Relaxed structures: Ta3V2CN4

One point defect at a time was put into Ta3V2CN4: C vacancy; N vacancy (next to 6 Ta); C-on-N antisite (next to 6 Ta). The perfect cell has 40 atoms. Its lattice was held, and the atoms relaxed.

Ta3V2CN4 (P-6m2), relaxed in r2SCAN+SOC:
{"group": "P-6m2", "cell": {"a": 2.892, "c": 13.899}, "sites": [["C", "1e", "2/3", "1/3", 0], ["N", "2i", "2/3", "1/3", 0.1905], ["N", "2i", "2/3", "1/3", 0.3962], ["Ta", "1d", "1/3", "2/3", 0.5], ["Ta", "2h", "1/3", "2/3", 0.2912], ["V", "2h", "1/3", "2/3", 0.0924]]}

A neutral C vacancy in Ta3V2CN4 (P-6m2), 40-atom cell, relaxed in r2SCAN:
{"group": "P-6m2", "cell": {"a": 5.786, "c": 13.904}, "sites": [["C", "3j", 0.002, 0.501, 0], ["N", "2g", 0, 0, 0.1844], ["N", "2g", 0, 0, 0.3961], ["N", "6n", 0.0002, 0.5001, 0.3961], ["N", "6n", 0.0023, 0.5012, 0.1905], ["Ta", "1f", "2/3", "1/3", 0.5], ["Ta", "2i", "2/3", "1/3", 0.2919], ["Ta", "3k", 0.1666, 0.3333, 0.5], ["Ta", "6n", 0.1663, 0.3326, 0.2913], ["V", "2i", "2/3", "1/3", 0.0926], ["V", "6n", 0.1729, 0.3458, 0.0948]]}

A neutral C vacancy in Ta3V2CN4 (P-6m2), 40-atom cell, relaxed in PBEsol:
{"group": "P-6m2", "cell": {"a": 5.753, "c": 13.842}, "sites": [["C", "3j", 0.0024, 0.5012, 0], ["N", "2g", 0, 0, 0.1841], ["N", "2g", 0, 0, 0.3961], ["N", "6n", 0.0002, 0.5001, 0.396], ["N", "6n", 0.0023, 0.5012, 0.1898], ["Ta", "1f", "2/3", "1/3", 0.5], ["Ta", "2i", "2/3", "1/3", 0.2918], ["Ta", "3k", 0.1666, 0.3333, 0.5], ["Ta", "6n", 0.1663, 0.3326, 0.2912], ["V", "2i", "2/3", "1/3", 0.093], ["V", "6n", 0.1722, 0.3444, 0.0949]]}

A neutral C vacancy in Ta3V2CN4 (P-6m2), 40-atom cell, relaxed in r2SCAN+SOC:
{"group": "P-6m2", "cell": {"a": 5.784, "c": 13.899}, "sites": [["C", "3j", 0.002, 0.501, 0], ["N", "2g", 0, 0, 0.1844], ["N", "2g", 0, 0, 0.3961], ["N", "6n", 0.0002, 0.5001, 0.3961], ["N", "6n", 0.0023, 0.5012, 0.1905], ["Ta", "1f", "2/3", "1/3", 0.5], ["Ta", "2i", "2/3", "1/3", 0.2919], ["Ta", "3k", 0.1666, 0.3333, 0.5], ["Ta", "6n", 0.1663, 0.3326, 0.2913], ["V", "2i", "2/3", "1/3", 0.0926], ["V", "6n", 0.1729, 0.3458, 0.0948]]}

A neutral N vacancy (next to 6 Ta) in Ta3V2CN4 (P-6m2), 40-atom cell, relaxed in r2SCAN:
{"group": "P3m1", "cell": {"a": 5.786, "c": 13.904}, "sites": [["C", "1a", 0, 0, 0.9999], ["C", "3d", 0.5001, 0.0002, 0], ["N", "1a", 0, 0, 0.1903], ["N", "1a", 0, 0, 0.6041], ["N", "1a", 0, 0, 0.8098], ["N", "3d", 0.0003, 0.5001, 0.8095], ["N", "3d", 0.0005, 0.5003, 0.6035], ["N", "3d", 0.0006, 0.5003, 0.1906], ["N", "3d", 0.0019, 0.5009, 0.3964], ["Ta", "1c", "2/3", "1/3", 0.2915], ["Ta", "1c", "2/3", "1/3", 0.4996], ["Ta", "1c", "2/3", "1/3", 0.7098], ["Ta", "3d", 0.1664, 0.3327, 0.7092], ["Ta", "3d", 0.1672, 0.3343, 0.5012], ["Ta", "3d", 0.1674, 0.3349, 0.2898], ["V", "1c", "2/3", "1/3", 0.0914], ["V", "1c", "2/3", "1/3", 0.9077], ["V", "3d", 0.1662, 0.3325, 0.0921], ["V", "3d", 0.1666, 0.3333, 0.9077]]}

A neutral N vacancy (next to 6 Ta) in Ta3V2CN4 (P-6m2), 40-atom cell, relaxed in PBEsol:
{"group": "P3m1", "cell": {"a": 5.753, "c": 13.842}, "sites": [["C", "1a", 0, 0, 0.9999], ["C", "3d", 0.5001, 0.0002, 0], ["N", "1a", 0, 0, 0.1898], ["N", "1a", 0, 0, 0.604], ["N", "1a", 0, 0, 0.8104], ["N", "3d", 0.0003, 0.5002, 0.81], ["N", "3d", 0.0007, 0.5004, 0.6037], ["N", "3d", 0.0009, 0.5004, 0.1899], ["N", "3d", 0.0015, 0.5008, 0.3962], ["Ta", "1c", "2/3", "1/3", 0.2914], ["Ta", "1c", "2/3", "1/3", 0.4996], ["Ta", "1c", "2/3", "1/3", 0.7098], ["Ta", "3d", 0.1664, 0.3327, 0.7092], ["Ta", "3d", 0.167, 0.3339, 0.501], ["Ta", "3d", 0.1672, 0.3343, 0.2899], ["V", "1c", "2/3", "1/3", 0.0919], ["V", "1c", "2/3", "1/3", 0.9073], ["V", "3d", 0.1663, 0.3326, 0.0927], ["V", "3d", 0.1666, 0.3333, 0.9073]]}

A neutral N vacancy (next to 6 Ta) in Ta3V2CN4 (P-6m2), 40-atom cell, relaxed in r2SCAN+SOC:
{"group": "P3m1", "cell": {"a": 5.784, "c": 13.899}, "sites": [["C", "1a", 0, 0, 0.9999], ["C", "3d", 0.5001, 0.0002, 0], ["N", "1a", 0, 0, 0.1903], ["N", "1a", 0, 0, 0.6041], ["N", "1a", 0, 0, 0.8098], ["N", "3d", 0.0003, 0.5001, 0.8094], ["N", "3d", 0.0005, 0.5002, 0.6035], ["N", "3d", 0.0005, 0.5003, 0.1907], ["N", "3d", 0.002, 0.501, 0.3964], ["Ta", "1c", "2/3", "1/3", 0.2916], ["Ta", "1c", "2/3", "1/3", 0.4996], ["Ta", "1c", "2/3", "1/3", 0.7097], ["Ta", "3d", 0.1664, 0.3327, 0.7091], ["Ta", "3d", 0.1671, 0.3343, 0.5011], ["Ta", "3d", 0.1674, 0.3349, 0.2898], ["V", "1c", "2/3", "1/3", 0.0915], ["V", "1c", "2/3", "1/3", 0.9077], ["V", "3d", 0.1662, 0.3325, 0.0922], ["V", "3d", 0.1666, 0.3333, 0.9077]]}

A neutral C-on-N antisite (next to 6 Ta) in Ta3V2CN4 (P-6m2), 40-atom cell, relaxed in r2SCAN:
{"group": "P3m1", "cell": {"a": 5.786, "c": 13.904}, "sites": [["C", "1a", 0, 0, 0.3961], ["C", "1a", 0, 0, 0.9998], ["C", "3d", 0.0004, 0.5002, 0.9999], ["N", "1a", 0, 0, 0.1898], ["N", "1a", 0, 0, 0.6044], ["N", "1a", 0, 0, 0.8095], ["N", "3d", 0, 0.5, 0.8096], ["N", "3d", 0.0001, 0.5001, 0.3961], ["N", "3d", 0.5007, 0.0014, 0.6046], ["N", "3d", 0.5009, 0.0018, 0.1899], ["Ta", "1c", "2/3", "1/3", 0.2913], ["Ta", "1c", "2/3", "1/3", 0.5001], ["Ta", "1c", "2/3", "1/3", 0.7088], ["Ta", "3d", 0.1662, 0.3325, 0.2916], ["Ta", "3d", 0.1663, 0.3326, 0.4996], ["Ta", "3d", 0.1666, 0.3333, 0.7088], ["V", "1c", "2/3", "1/3", 0.0927], ["V", "1c", "2/3", "1/3", 0.9076], ["V", "3d", 0.1666, 0.3332, 0.0924], ["V", "3d", 0.1667, 0.3335, 0.9075]]}

A neutral C-on-N antisite (next to 6 Ta) in Ta3V2CN4 (P-6m2), 40-atom cell, relaxed in PBEsol:
{"group": "P3m1", "cell": {"a": 5.753, "c": 13.842}, "sites": [["C", "1a", 0, 0, 0.3961], ["C", "1a", 0, 0, 0.9998], ["C", "3d", 0.0004, 0.5002, 0.9999], ["N", "1a", 0, 0, 0.1894], ["N", "1a", 0, 0, 0.6043], ["N", "1a", 0, 0, 0.81], ["N", "3d", 0, 0.5, 0.8101], ["N", "3d", 0.5, 0, 0.396], ["N", "3d", 0.5007, 0.0014, 0.6046], ["N", "3d", 0.5009, 0.0018, 0.1894], ["Ta", "1c", "2/3", "1/3", 0.2913], ["Ta", "1c", "2/3", "1/3", 0.5], ["Ta", "1c", "2/3", "1/3", 0.7089], ["Ta", "3d", 0.1664, 0.3327, 0.2915], ["Ta", "3d", 0.1664, 0.3328, 0.4997], ["Ta", "3d", 0.1667, 0.3333, 0.7088], ["V", "1c", "2/3", "1/3", 0.0932], ["V", "1c", "2/3", "1/3", 0.9071], ["V", "3d", 0.1666, 0.3332, 0.0929], ["V", "3d", 0.1667, 0.3334, 0.907]]}

A neutral C-on-N antisite (next to 6 Ta) in Ta3V2CN4 (P-6m2), 40-atom cell, relaxed in r2SCAN+SOC:
{"group": "P3m1", "cell": {"a": 5.784, "c": 13.899}, "sites": [["C", "1a", 0, 0, 0.3961], ["C", "1a", 0, 0, 0.9998], ["C", "3d", 0.0004, 0.5002, 0.9999], ["N", "1a", 0, 0, 0.1898], ["N", "1a", 0, 0, 0.6043], ["N", "1a", 0, 0, 0.8095], ["N", "3d", 0, 0.5, 0.8096], ["N", "3d", 0.0001, 0.5001, 0.3961], ["N", "3d", 0.5007, 0.0014, 0.6045], ["N", "3d", 0.5009, 0.0018, 0.1899], ["Ta", "1c", "2/3", "1/3", 0.2914], ["Ta", "1c", "2/3", "1/3", 0.5], ["Ta", "1c", "2/3", "1/3", 0.7088], ["Ta", "3d", 0.1662, 0.3324, 0.2917], ["Ta", "3d", 0.1663, 0.3326, 0.4996], ["Ta", "3d", 0.1666, 0.3333, 0.7087], ["V", "1c", "2/3", "1/3", 0.0928], ["V", "1c", "2/3", "1/3", 0.9076], ["V", "3d", 0.1666, 0.3332, 0.0925], ["V", "3d", 0.1667, 0.3335, 0.9075]]}
